RbFe2TaO6 (Imm2)

The starting structure is that of CsB2TaO6 (Pmn21), with B replaced by Fe, and Cs replaced by Rb.

VASP relaxed the atoms and the lattice in PBE+U, with PBE PAW potentials (O, Fe_pv, Rb_sv, Ta_pv), a 520 eV cutoff, Gaussian smearing of 0.05 eV, U = 5.3 eV on Fe d and 3×6×2 k-points along the computed cell's own vectors. r2SCAN was run once at that geometry, with no U, from the same starting spins. The spins are collinear and spin–orbit coupling is left out, so no moment has an orbital part. An atom's moment is the part within a sphere round it, so the atoms' moments needn't add up to the cell's. In a test, such moments on V to Ni lay typically 0.2 to 0.4 μB from measured ordered moments. In a test, a search of spin orders like the one below ended with antiparallel spins for three in four known antiferromagnets, and with parallel ones for seven in eight ferromagnets.

Computing times, on virtual CPUs of a shared Intel Xeon server
Method | k-points | Work | Runs | Total CPU time
PBE+U (VASP) | 3×6×2 | 1 cell of 20 atoms, relaxed | 7 | 2.5 h
r2SCAN (VASP) | 3×6×2 | 1 cell of 20 atoms, fixed geometry | 1 | 58 min
A total includes any relaxation, mostly from another method's geometry, and further runs for band edges, spin states, other properties or references, whose cells and meshes can differ.

A machine-learned potential finds that the relaxed structure, once disturbed, distorts and gains about 6 meV per atom or more. The atoms moved far, or the cell changed much in shape, as it relaxed. So its bonds may not be those of the starting structure. The PBE+U formation energy is against the pure elements, each relaxed by the same method but with no U on Fe. It includes the fitted corrections of Wang et al. (2021) that the Materials Project uses: −0.687 eV for each O and −2.256 eV for each Fe. In a test on known compounds, such values lay typically 0.05 eV per atom from measured enthalpies, and over 0.18 in one case of ten. It doesn't show whether the crystal is stable against other compounds.

The crystal is orthorhombic (Imm2). Its 20-atom cell in JSON:
{"lattice_angstrom": [[8.2199, 0.0, 0.0], [0.0, 3.6437, 0.0], [0.0, 0.0, 10.0279]], "species": ["O", "O", "O", "O", "O", "O", "O", "O", "O", "O", "O", "O", "Fe", "Fe", "Fe", "Fe", "Rb", "Rb", "Ta", "Ta"], "fractional": [[0.2052, 0.25, 0.3692], [0.2948, 0.75, 0.8692], [0.7052, 0.75, 0.8692], [0.7948, 0.25, 0.3692], [0.8365, 0.25, 0.0899], [0.6635, 0.75, 0.5899], [0.3365, 0.75, 0.5899], [0.1635, 0.25, 0.0899], [0.0, 0.75, 0.2884], [0.5, 0.25, 0.7884], [0.0, 0.25, 0.8242], [0.5, 0.75, 0.3242], [0.2971, 0.75, 0.4027], [0.2029, 0.25, 0.9027], [0.7971, 0.25, 0.9027], [0.7029, 0.75, 0.4027], [0.0, 0.75, 0.6222], [0.5, 0.25, 0.1222], [0.0, 0.25, 0.2248], [0.5, 0.75, 0.7248]]}

Spin moments in μB, in the same order of atoms:
PBE+U: 0.17 −0.17 0.17 −0.17 0.11 −0.11 0.11 −0.11 0.00 0.00 0.00 0.00 4.21 −4.21 4.21 −4.21 0.00 0.00 0.00 0.00
r2SCAN: 0.24 −0.24 0.24 −0.24 0.15 −0.15 0.15 −0.15 0.00 0.00 0.00 0.00 3.98 −3.98 3.98 −3.98 0.00 0.00 0.00 0.00

Net spin moment of the 20-atom cell: PBE+U gives 0.00 μB, r2SCAN gives 0.00 μB
Formation energy: PBE+U gives −2.263 eV/atom
Volume: PBE+U gives 15.02 Å³ per atom

In PBE+U the state given has antiparallel spins that cancel, and a gap at the computed k-points. Its spins started with sizes of 5 μB on Fe. The crystal was first relaxed from a start with parallel spins, and two other patterns of signs were then tried at that geometry. The lower lay 102 meV per atom of Fe below the first state, so it was relaxed in its turn and is the one given. The first had parallel spins, with a net moment of 20.00 μB for this cell. An order that wasn't tried may lie lower. The relaxation kept the symmetry of the atoms and their starting spins. Any distortions of under 0.02 Å were then averaged out. The crystal started in the space group Pmn21 and ended in Imm2. That change may belong to this one state at 0 K, and need not be seen in a sample.